Relaxed structures: CaAu4Cd2

Films of CaAu4Cd2 with (100) faces were cut to different thicknesses. Each has the bulk's composition, and bare surfaces. The in-plane lattice was held at the bulk's, and all atoms relaxed.

The (100) surface of CaAu4Cd2 (I4/mmm), 3.5 Å film, relaxed in r2SCAN:
7
Lattice="5.5567 0 0 0 7.1517 0 0 0 15.7907" pbc="T T F"
Au 0 2.216 6.524
Au 0 4.935 6.524
Cd 1.401 0 7.895
Cd 4.155 0 7.895
Ca 2.778 3.576 7.895
Au 0 2.216 9.267
Au 0 4.935 9.267

The (100) surface of CaAu4Cd2 (I4/mmm), 3.5 Å film, relaxed in PBEsol:
7
Lattice="5.4893 0 0 0 7.0928 0 0 0 15.7907" pbc="T T F"
Au 0 2.199 6.539
Au 0 4.894 6.539
Cd 1.384 0 7.895
Cd 4.105 0 7.895
Ca 2.745 3.546 7.895
Au 0 2.199 9.252
Au 0 4.894 9.252

The (100) surface of CaAu4Cd2 (I4/mmm), 7.1 Å film, relaxed in r2SCAN:
14
Lattice="5.5567 0 0 0 7.1517 0 0 0 19.3381" pbc="T T F"
Au 0 2.241 6.772
Au 0 4.911 6.772
Ca 2.778 3.576 7.518
Cd 1.403 0 7.781
Cd 4.154 0 7.781
Au 0 1.95 9.616
Au 0 5.202 9.616
Au 2.778 1.626 9.722
Au 2.778 5.525 9.722
Cd 1.375 3.576 11.557
Cd 4.181 3.576 11.557
Ca 0 0 11.82
Au 2.778 1.335 12.566
Au 2.778 5.817 12.566

The (100) surface of CaAu4Cd2 (I4/mmm), 7.1 Å film, relaxed in PBEsol:
14
Lattice="5.4893 0 0 0 7.0928 0 0 0 19.3381" pbc="T T F"
Au 0 2.226 6.773
Au 0 4.867 6.773
Ca 2.745 3.546 7.634
Cd 1.379 0 7.796
Cd 4.11 0 7.796
Au 0 2.023 9.56
Au 0 5.07 9.56
Au 2.745 1.523 9.778
Au 2.745 5.57 9.778
Cd 1.365 3.546 11.542
Cd 4.124 3.546 11.542
Ca 0 0 11.704
Au 2.745 1.321 12.565
Au 2.745 5.772 12.565

The (100) surface of CaAu4Cd2 (I4/mmm), 10.6 Å film, relaxed in r2SCAN:
21
Lattice="5.5567 0 0 0 7.1517 0 0 0 22.8856" pbc="T T F"
Au 0 2.234 6.611
Au 0 4.918 6.611
Cd 1.398 0 7.781
Cd 4.159 0 7.781
Ca 2.778 3.576 7.802
Au 0 2.118 9.376
Au 0 5.034 9.376
Au 2.778 1.413 9.997
Au 2.778 5.738 9.997
Ca 0 0 11.443
Cd 1.398 3.576 11.443
Cd 4.159 3.576 11.443
Au 2.778 1.413 12.889
Au 2.778 5.738 12.889
Au 0 2.118 13.51
Au 0 5.034 13.51
Cd 1.398 0 15.105
Cd 4.159 0 15.105
Ca 2.778 3.576 15.084
Au 0 2.234 16.275
Au 0 4.918 16.275

The (100) surface of CaAu4Cd2 (I4/mmm), 10.6 Å film, relaxed in PBEsol:
21
Lattice="5.4893 0 0 0 7.0928 0 0 0 22.8856" pbc="T T F"
Au 0 2.215 6.65
Au 0 4.878 6.65
Cd 1.378 0 7.832
Cd 4.111 0 7.832
Ca 2.745 3.546 7.845
Au 0 2.111 9.385
Au 0 4.982 9.385
Au 2.745 1.398 10.02
Au 2.745 5.695 10.02
Ca 0 0 11.443
Cd 1.381 3.546 11.443
Cd 4.108 3.546 11.443
Au 2.745 1.398 12.866
Au 2.745 5.695 12.866
Au 0 2.111 13.5
Au 0 4.982 13.5
Ca 2.745 3.546 15.04
Cd 1.378 0 15.054
Cd 4.111 0 15.054
Au 0 2.215 16.236
Au 0 4.878 16.236
